Relaxed structures: Sn3Ge5C2

Films of Sn3Ge5C2 were cut with (010) or (100) faces. Each has the bulk's composition, and bare surfaces. Indices refer to the conventional cell of the ordered crystal (Imm2). The in-plane lattice was held at the bulk's, and all atoms relaxed.

Sn3Ge5C2 (Imm2), relaxed in r2SCAN (our DFT code):
{"group": "Imm2", "cell": {"a": 3.866, "b": 3.886, "c": 28.185}, "sites": [["C", "2a", 0, 0, 0.6408], ["C", "2b", 0, 0.5, 0.002], ["Ge", "2a", 0, 0, 0.0371], ["Ge", "2a", 0, 0, 0.2435], ["Ge", "2a", 0, 0, 0.4657], ["Ge", "2a", 0, 0, 0.863], ["Ge", "2b", 0, 0.5, 0.4137], ["Sn", "2b", 0, 0.5, 0.1832], ["Sn", "2b", 0, 0.5, 0.5988], ["Sn", "2b", 0, 0.5, 0.8021]]}

Sn3Ge5C2 (Imm2), relaxed in PBEsol (our DFT code):
{"group": "Imm2", "cell": {"a": 3.85, "b": 3.867, "c": 28.181}, "sites": [["C", "2a", 0, 0, 0.6404], ["C", "2b", 0, 0.5, 0.0023], ["Ge", "2a", 0, 0, 0.0362], ["Ge", "2a", 0, 0, 0.2432], ["Ge", "2a", 0, 0, 0.4668], ["Ge", "2a", 0, 0, 0.8635], ["Ge", "2b", 0, 0.5, 0.4144], ["Sn", "2b", 0, 0.5, 0.1824], ["Sn", "2b", 0, 0.5, 0.5987], ["Sn", "2b", 0, 0.5, 0.8021]]}

Sn3Ge5C2 (Imm2), relaxed in rev-vdW-DF2 (CP2K):
{"group": "Imm2", "cell": {"a": 3.929, "b": 3.936, "c": 28.757}, "sites": [["C", "2a", 0, 0, 0.6404], ["C", "2b", 0, 0.5, 0.0022], ["Ge", "2a", 0, 0, 0.0369], ["Ge", "2a", 0, 0, 0.2435], ["Ge", "2a", 0, 0, 0.4663], ["Ge", "2a", 0, 0, 0.8634], ["Ge", "2b", 0, 0.5, 0.4142], ["Sn", "2b", 0, 0.5, 0.1829], ["Sn", "2b", 0, 0.5, 0.5984], ["Sn", "2b", 0, 0.5, 0.802]]}

The (010) surface of Sn3Ge5C2 (Imm2), 7.7 Å film, relaxed in r2SCAN (our DFT code):
40
Lattice="3.8667 0 0 0 28.1824 0 0 0 18.7944" pbc="T T F"
Ge 0 12.81 5.725
Sn 1.933 19.654 5.735
C 0 18.71 5.976
C 1.933 13.538 6.145
Ge 0 25.57 6.223
Ge 0 5.348 6.799
Sn 1.933 7.152 7.201
Ge 1.933 26.881 7.183
Sn 0 16.989 7.255
Ge 1.933 15.044 7.351
Ge 0 11.098 7.567
Ge 1.933 21.606 7.589
Sn 1.933 3.068 7.661
Ge 0 0.657 7.772
Sn 0 23.437 7.952
Ge 1.933 9.716 8.121
C 1.933 14.097 9.082
C 0 18.131 9.118
Ge 0 13.034 9.172
Sn 1.933 19.378 9.211
Sn 0 5.287 9.583
Ge 1.933 27.125 9.623
C 0 0.005 9.713
C 1.933 4.04 9.676
Ge 0 23.807 10.673
Sn 1.933 9.345 10.842
Ge 1.933 14.748 11.022
Sn 0 17.16 11.133
Ge 0 7.515 11.206
Ge 1.933 25.19 11.227
Ge 0 0.953 11.443
Sn 1.933 2.898 11.539
Ge 0 12.789 11.611
Sn 0 21.243 11.594
Ge 1.933 19.439 11.995
Ge 1.933 11.478 12.571
C 0 27.63 12.649
C 1.933 4.618 12.818
Sn 0 5.563 13.06
Ge 1.933 26.901 13.07

The (010) surface of Sn3Ge5C2 (Imm2), 7.7 Å film, relaxed in PBEsol (our DFT code):
40
Lattice="3.8499 0 0 0 28.1819 0 0 0 18.7944" pbc="T T F"
Sn 1.925 19.716 5.818
Ge 0 12.941 5.899
C 1.925 13.69 5.872
C 0 18.739 5.856
Ge 0 25.662 6.349
Ge 0 5.088 6.827
Sn 0 17.006 7.108
Ge 1.925 15.077 7.214
Ge 1.925 26.951 7.37
Sn 1.925 7.001 7.459
Ge 0 11.026 7.465
Ge 1.925 21.648 7.677
Sn 1.925 2.95 7.787
Ge 0 0.659 7.898
Sn 0 23.506 8.024
Ge 1.925 9.66 8.058
Ge 0 13.12 8.948
C 1.925 14.149 8.958
C 0 18.039 9.022
Sn 1.925 19.282 9.151
Sn 0 5.191 9.644
C 0 0.058 9.836
C 1.925 3.948 9.772
Ge 1.925 27.211 9.846
Ge 0 23.751 10.737
Sn 1.925 9.415 10.77
Ge 1.925 14.75 10.897
Sn 0 17.041 11.007
Ge 0 7.557 11.118
Sn 0 21.092 11.336
Ge 1.925 25.117 11.33
Ge 0 12.86 11.425
Ge 0 0.986 11.58
Sn 1.925 2.915 11.687
Ge 1.925 19.179 11.967
Ge 1.925 11.572 12.445
C 1.925 4.648 12.939
Ge 1.925 27.032 12.895
C 0 27.781 12.922
Sn 0 5.625 12.976

The (010) surface of Sn3Ge5C2 (Imm2), 7.7 Å film, relaxed in rev-vdW-DF2 (CP2K):
40
Lattice="3.929 0 0 0 28.7571 0 0 0 18.7944" pbc="T T F"
Ge 0 13.196 5.584
Sn 1.964 20.007 5.551
Ge 0 25.968 6.043
C 0 19.118 6.133
C 1.964 13.89 6.183
Ge 0 5.52 6.519
Sn 1.964 7.448 6.995
Ge 1.964 27.267 7.063
Sn 0 17.372 7.412
Sn 1.964 3.08 7.513
Ge 0 11.41 7.471
Ge 1.964 15.324 7.486
Ge 0 0.586 7.643
Ge 1.964 21.956 7.574
Sn 0 23.893 7.931
Ge 1.964 10.002 8.104
C 1.964 14.319 9.193
Ge 0 13.231 9.251
C 0 18.54 9.292
Sn 0 5.445 9.412
Sn 1.964 19.823 9.383
C 1.964 4.162 9.503
Ge 1.964 27.61 9.543
C 0 28.697 9.601
Ge 0 24.38 10.69
Sn 1.964 9.514 10.864
Ge 0 7.577 11.221
Ge 1.964 14.964 11.151
Ge 0 0.946 11.309
Sn 0 17.459 11.281
Ge 1.964 25.788 11.323
Sn 1.964 2.994 11.382
Ge 0 12.888 11.731
Sn 0 21.827 11.799
Ge 1.964 19.898 12.275
C 0 28.268 12.611
C 1.964 4.739 12.662
Ge 1.964 11.589 12.752
Sn 0 5.629 13.243
Ge 1.964 27.575 13.211

The (100) surface of Sn3Ge5C2 (Imm2), 7.7 Å film, relaxed in r2SCAN (our DFT code):
40
Lattice="28.1824 0 0 0 3.8858 0 0 0 18.7748" pbc="T T F"
Ge 10.682 0 5.787
Ge 21.059 0 5.929
Ge 25.445 1.943 6.208
Sn 2.653 1.943 6.467
Sn 9.097 1.943 6.612
Ge 15.18 0 6.676
C 3.547 0 6.829
Sn 19.746 1.943 7.129
Ge 26.578 0 7.239
C 14.511 1.943 7.164
Sn 5.245 0 8.096
Ge 11.411 0 8.208
Ge 7.007 1.943 8.172
Sn 22.395 0 8.296
Ge 0.818 1.943 8.423
Ge 12.993 1.943 8.36
Ge 24.257 1.943 8.429
Sn 17.052 0 8.593
C 27.988 0 8.598
C 18.25 1.943 8.7
C 4.159 0 10.075
Sn 2.961 1.943 10.181
C 13.897 1.943 10.177
Ge 10.166 0 10.346
Ge 14.909 0 10.352
Ge 27.084 0 10.415
Sn 8.304 1.943 10.479
Ge 21.098 0 10.603
Ge 25.503 1.943 10.567
Sn 19.336 1.943 10.679
Ge 12.486 1.943 11.536
C 0.42 0 11.611
Sn 5.655 0 11.645
C 17.638 1.943 11.945
Ge 1.089 1.943 12.098
Sn 23.188 0 12.163
Sn 16.744 0 12.308
Ge 11.354 0 12.566
Ge 6.968 1.943 12.846
Ge 24.774 1.943 12.988

The (100) surface of Sn3Ge5C2 (Imm2), 7.7 Å film, relaxed in PBEsol (our DFT code):
40
Lattice="28.1819 0 0 0 3.8669 0 0 0 18.7748" pbc="T T F"
Ge 10.706 0 5.728
Ge 21.069 0 5.914
Ge 25.427 1.933 6.216
Sn 2.6 1.933 6.526
Sn 9.145 1.933 6.637
Ge 15.214 0 6.709
C 3.519 0 6.787
C 14.538 1.933 7.128
Sn 19.789 1.933 7.193
Ge 26.529 0 7.304
Sn 5.214 0 8.053
Ge 11.402 0 8.156
Ge 7.016 1.933 8.167
Sn 22.375 0 8.298
Ge 13.009 1.933 8.308
Ge 0.764 1.933 8.471
Ge 24.284 1.933 8.458
Sn 17.077 0 8.63
C 27.968 0 8.645
C 18.265 1.933 8.736
C 4.175 0 10.039
Sn 2.986 1.933 10.145
C 13.877 1.933 10.13
Ge 10.193 0 10.317
Ge 14.855 0 10.304
Ge 27.1 0 10.466
Sn 8.284 1.933 10.477
Ge 21.107 0 10.607
Ge 25.493 1.933 10.619
Sn 19.305 1.933 10.722
Ge 12.438 1.933 11.47
C 0.447 0 11.646
Sn 5.698 0 11.581
C 17.61 1.933 11.988
Sn 23.236 0 12.137
Ge 1.123 1.933 12.066
Sn 16.691 0 12.249
Ge 11.336 0 12.558
Ge 6.978 1.933 12.861
Ge 24.797 1.933 13.046

The (100) surface of Sn3Ge5C2 (Imm2), 7.7 Å film, relaxed in rev-vdW-DF2 (CP2K):
40
Lattice="28.7571 0 0 0 3.9354 0 0 0 18.7748" pbc="T T F"
Ge 21.379 0 5.702
Ge 10.97 0 5.821
Ge 26.049 1.968 5.985
Sn 2.754 1.968 6.327
Ge 15.418 0 6.582
Sn 9.311 1.968 6.652
C 3.642 0 6.823
Sn 20.053 1.968 6.999
Ge 27.178 0 7.102
C 14.757 1.968 7.164
Sn 5.336 0 8.141
Sn 22.834 0 8.091
Ge 24.804 1.968 8.244
Ge 11.632 0 8.314
Ge 0.866 1.968 8.338
Ge 7.185 1.968 8.304
Ge 13.286 1.968 8.437
C 28.574 0 8.519
Sn 17.338 0 8.557
C 18.584 1.968 8.648
C 4.205 0 10.127
Sn 2.96 1.968 10.217
Ge 27.664 0 10.338
C 14.195 1.968 10.256
Ge 15.244 0 10.436
Ge 10.426 0 10.531
Ge 21.564 0 10.471
Ge 26.011 1.968 10.461
Sn 19.715 1.968 10.634
Sn 8.456 1.968 10.684
C 0.378 0 11.611
Ge 12.799 1.968 11.673
Sn 5.674 0 11.776
C 18.02 1.968 11.952
Sn 23.69 0 12.123
Ge 1.039 1.968 12.193
Sn 17.133 0 12.448
Ge 11.67 0 12.79
Ge 25.349 1.968 12.954
Ge 7.001 1.968 13.073
